CaCu2SiO4 (I-42m)

CaCu2SiO4 was built from CaCu2SiS4 (I-42m) by replacing S by O.

Our DFT code relaxed the cell in r2SCAN, with our DFT code's soft PAW datasets, plane waves to 500 eV, Gaussian smearing of 0.02 eV. That geometry also served for G0W0@HSE06 (VASP).

Computing times, on virtual CPUs of a shared AMD EPYC server
Method | k-points | One run
r2SCAN (our DFT code) | 8×8×8 | 64 s on 1 CPU
HSE06 (our DFT code) | 8×8×8 | 99 s on 6 CPUs
G0W0@HSE06 (VASP) | 4×4×4 | not given
evGW0@r2SCAN (VASP) | 4×4×4 | not given
One run is the wall time to compute the 8-atom cell from scratch, at fixed geometry with those k-points, plus any analysis of its bands, orbitals and charges, which differs between methods.

The G0W0@HSE06 gap is rough, as its basis and k-mesh aren't fully converged.

The crystal is tetragonal (I-42m). Its primitive cell in JSON:
{"lattice_angstrom": [[-2.5299, 2.5299, 3.6266], [2.5299, -2.5299, 3.6266], [2.5299, 2.5299, -3.6266]], "species": ["Si", "O", "O", "O", "O", "Ca", "Cu", "Cu"], "fractional": [[0.5, 0.5, 0.0], [0.1836, 0.5645, 0.0], [0.4355, 0.4355, 0.6191], [0.5645, 0.1836, 0.0], [0.8164, 0.8164, 0.3809], [0.0, 0.0, 0.0], [0.25, 0.75, 0.5], [0.75, 0.25, 0.5]]}

Property | r2SCAN | G0W0@HSE06
Band gap (eV) | 0.67 | 2.50
Formation energy (eV/atom) | −2.036 | n/a
Volume per atom (Å³) | 11.61 | n/a
Harmonic-mean electron mass (m_e) | 0.412 | n/a

In r2SCAN the gap is indirect; the valence edge is mainly Cu d and O p; the conduction edge is mainly Cu s, O s and Ca s. The self-consistent evGW0@r2SCAN in the program VASP gives a band gap of 2.04 eV. r2SCAN+D3(BJ)-ATM in our DFT code has no result, as it relaxes the crystal to another structure. The hybrid r2SCANh in the program VASP has no result, as it relaxes the crystal to another structure.

At 0 K, r2SCAN finds it unstable, with imaginary vibration at the zone centre (down to 53i cm⁻¹), though PBEsol+U+D4 in our DFT code finds no imaginary vibration at the zone centre.